Relaxed structures: Cs2PtCl6

Hydrostatic pressure was applied to Cs2PtCl6. The atoms and the lattice relaxed at each pressure.

Cs2PtCl6 (Fm-3m), relaxed in PBEsol (Quantum ESPRESSO):
{"group": "Fm-3m", "cell": {"a": 10.181}, "sites": [["Cl", "24e", 0, 0, 0.2282], ["Cs", "8c", 0.25, 0.25, 0.25], ["Pt", "4a", 0, 0, 0]]}

Cs2PtCl6 (Fm-3m), relaxed in TPSS (VASP):
{"group": "Fm-3m", "cell": {"a": 10.651}, "sites": [["Cl", "24e", 0, 0, 0.2205], ["Cs", "8c", 0.25, 0.25, 0.25], ["Pt", "4a", 0, 0, 0]]}

Cs2PtCl6 (Fm-3m), at 1 GPa, relaxed in PBEsol (Quantum ESPRESSO):
{"group": "Fm-3m", "cell": {"a": 9.951}, "sites": [["Cl", "24e", 0, 0, 0.2333], ["Cs", "8c", 0.25, 0.25, 0.25], ["Pt", "4a", 0, 0, 0]]}

Cs2PtCl6 (Fm-3m), at 1 GPa, relaxed in TPSS (VASP):
{"group": "Fm-3m", "cell": {"a": 10.287}, "sites": [["Cl", "24e", 0, 0, 0.2279], ["Cs", "8c", 0.25, 0.25, 0.25], ["Pt", "4a", 0, 0, 0]]}

Cs2PtCl6 (Fm-3m), at 2 GPa, relaxed in PBEsol (Quantum ESPRESSO):
{"group": "Fm-3m", "cell": {"a": 9.792}, "sites": [["Cl", "24e", 0, 0, 0.2368], ["Cs", "8c", 0.25, 0.25, 0.25], ["Pt", "4a", 0, 0, 0]]}

Cs2PtCl6 (Fm-3m), at 2 GPa, relaxed in TPSS (VASP):
{"group": "Fm-3m", "cell": {"a": 10.059}, "sites": [["Cl", "24e", 0, 0, 0.2328], ["Cs", "8c", 0.25, 0.25, 0.25], ["Pt", "4a", 0, 0, 0]]}

Cs2PtCl6 (Fm-3m), at 3 GPa, relaxed in PBEsol (Quantum ESPRESSO):
{"group": "Fm-3m", "cell": {"a": 9.67}, "sites": [["Cl", "24e", 0, 0, 0.2395], ["Cs", "8c", 0.25, 0.25, 0.25], ["Pt", "4a", 0, 0, 0]]}

Cs2PtCl6 (Fm-3m), at 3 GPa, relaxed in TPSS (VASP):
{"group": "Fm-3m", "cell": {"a": 9.895}, "sites": [["Cl", "24e", 0, 0, 0.2363], ["Cs", "8c", 0.25, 0.25, 0.25], ["Pt", "4a", 0, 0, 0]]}

Cs2PtCl6 (Fm-3m), at 4 GPa, relaxed in PBEsol (Quantum ESPRESSO):
{"group": "Fm-3m", "cell": {"a": 9.571}, "sites": [["Cl", "24e", 0, 0, 0.2417], ["Cs", "8c", 0.25, 0.25, 0.25], ["Pt", "4a", 0, 0, 0]]}

Cs2PtCl6 (Fm-3m), at 4 GPa, relaxed in TPSS (VASP):
{"group": "Fm-3m", "cell": {"a": 9.769}, "sites": [["Cl", "24e", 0, 0, 0.2391], ["Cs", "8c", 0.25, 0.25, 0.25], ["Pt", "4a", 0, 0, 0]]}
